Relaxed structures: C17H22B10

Hydrostatic pressure was applied to C17H22B10. The atoms and the lattice relaxed at each pressure.

C17H22B10 (P-1), at 1 GPa, relaxed in HSE06+D3(BJ):
{"group": "P-1", "cell": {"a": 6.575, "b": 11.465, "c": 12.203, "alpha": 107.4, "beta": 101.85, "gamma": 101.63}, "sites": [["B", "2i", 0.0499, 0.3011, 0.1395], ["B", "2i", 0.1493, 0.4626, 0.1595], ["B", "2i", 0.1818, 0.3452, 0.039], ["B", "2i", 0.1858, 0.4134, 0.2839], ["B", "2i", 0.2352, 0.2225, 0.0894], ["B", "2i", 0.238, 0.2638, 0.2409], ["B", "2i", 0.3942, 0.4837, 0.123], ["B", "2i", 0.4183, 0.5532, 0.7766], ["B", "2i", 0.4527, 0.4031, 0.3226], ["B", "2i", 0.4837, 0.2855, 0.2025], ["C", "2i", 0.0146, 0.8678, 0.3914], ["C", "2i", 0.0403, 0.0685, 0.6854], ["C", "2i", 0.0825, 0.2917, 0.5197], ["C", "2i", 0.1265, 0.7418, 0.5479], ["C", "2i", 0.1494, 0.2283, 0.5985], ["C", "2i", 0.2305, 0.9004, 0.4638], ["C", "2i", 0.2538, 0.0915, 0.7488], ["C", "2i", 0.2857, 0.8405, 0.5412], ["C", "2i", 0.3105, 0.019, 0.82], ["C", "2i", 0.3132, 0.8775, 0.1407], ["C", "2i", 0.3614, 0.8031, 0.2049], ["C", "2i", 0.3663, 0.2533, 0.6626], ["C", "2i", 0.3931, 0.5157, 0.267], ["C", "2i", 0.4209, 0.1838, 0.7358], ["C", "2i", 0.4381, 0.3392, 0.0878], ["C", "2i", 0.4591, 0.6527, 0.3539], ["C", "2i", 0.4787, 0.9667, 0.1269], ["H", "2i", 0.0461, 0.5345, 0.152], ["H", "2i", 0.0846, 0.0042, 0.3077], ["H", "2i", 0.1069, 0.4552, 0.3604], ["H", "2i", 0.1078, 0.3252, 0.9363], ["H", "2i", 0.138, 0.7497, 0.8906], ["H", "2i", 0.1462, 0.869, 0.1003], ["H", "2i", 0.1706, 0.6927, 0.608], ["H", "2i", 0.1818, 0.9491, 0.8278], ["H", "2i", 0.1859, 0.1869, 0.2839], ["H", "2i", 0.1909, 0.1183, 0.0191], ["H", "2i", 0.1991, 0.3675, 0.5118], ["H", "2i", 0.2303, 0.7355, 0.2128], ["H", "2i", 0.2346, 0.4978, 0.7525], ["H", "2i", 0.3139, 0.6844, 0.3487], ["H", "2i", 0.348, 0.976, 0.4561], ["H", "2i", 0.391, 0.7738, 0.7906], ["H", "2i", 0.4355, 0.0243, 0.0755], ["H", "2i", 0.4461, 0.5642, 0.5761], ["H", "2i", 0.4499, 0.8675, 0.5981], ["H", "2i", 0.4645, 0.5625, 0.0871], ["H", "2i", 0.4748, 0.6853, 0.9779], ["H", "2i", 0.4938, 0.349, 0.556]]}

C17H22B10 (P-1), at 1.5 GPa, relaxed in HSE06+D3(BJ):
{"group": "P-1", "cell": {"a": 6.507, "b": 11.402, "c": 12.076, "alpha": 107.5, "beta": 101.62, "gamma": 101.45}, "sites": [["B", "2i", 0.0456, 0.3005, 0.1383], ["B", "2i", 0.1458, 0.4626, 0.1585], ["B", "2i", 0.18, 0.3444, 0.0369], ["B", "2i", 0.1813, 0.4132, 0.2841], ["B", "2i", 0.233, 0.221, 0.0878], ["B", "2i", 0.2344, 0.2626, 0.2406], ["B", "2i", 0.3935, 0.4832, 0.1219], ["B", "2i", 0.418, 0.5541, 0.7769], ["B", "2i", 0.4504, 0.4022, 0.3232], ["B", "2i", 0.4827, 0.284, 0.202], ["C", "2i", 0.0159, 0.8687, 0.3918], ["C", "2i", 0.0395, 0.0673, 0.6856], ["C", "2i", 0.081, 0.2925, 0.5193], ["C", "2i", 0.1292, 0.7416, 0.5491], ["C", "2i", 0.1488, 0.2284, 0.5984], ["C", "2i", 0.2328, 0.9021, 0.4654], ["C", "2i", 0.2543, 0.0908, 0.7497], ["C", "2i", 0.2888, 0.8418, 0.5433], ["C", "2i", 0.3089, 0.8787, 0.1402], ["C", "2i", 0.312, 0.0178, 0.8213], ["C", "2i", 0.358, 0.8035, 0.2044], ["C", "2i", 0.3671, 0.2535, 0.6628], ["C", "2i", 0.3908, 0.5154, 0.267], ["C", "2i", 0.4224, 0.1837, 0.7366], ["C", "2i", 0.4382, 0.3378, 0.0862], ["C", "2i", 0.4571, 0.6528, 0.3546], ["C", "2i", 0.4753, 0.9681, 0.1259], ["H", "2i", 0.0417, 0.5351, 0.1508], ["H", "2i", 0.0861, 0.0062, 0.3079], ["H", "2i", 0.1011, 0.4556, 0.3613], ["H", "2i", 0.1067, 0.3245, 0.9332], ["H", "2i", 0.1405, 0.8707, 0.1002], ["H", "2i", 0.1436, 0.7503, 0.8922], ["H", "2i", 0.1739, 0.6918, 0.6094], ["H", "2i", 0.1815, 0.1853, 0.2839], ["H", "2i", 0.1827, 0.9475, 0.8294], ["H", "2i", 0.1883, 0.1163, 0.0169], ["H", "2i", 0.1982, 0.3694, 0.512], ["H", "2i", 0.2262, 0.7356, 0.2127], ["H", "2i", 0.2329, 0.4986, 0.7523], ["H", "2i", 0.3105, 0.6849, 0.3496], ["H", "2i", 0.3501, 0.979, 0.4583], ["H", "2i", 0.3908, 0.7758, 0.7909], ["H", "2i", 0.431, 0.026, 0.0742], ["H", "2i", 0.4479, 0.5649, 0.5747], ["H", "2i", 0.4538, 0.8694, 0.6013], ["H", "2i", 0.4649, 0.5627, 0.0861], ["H", "2i", 0.4731, 0.6871, 0.9801], ["H", "2i", 0.4953, 0.3489, 0.5545]]}
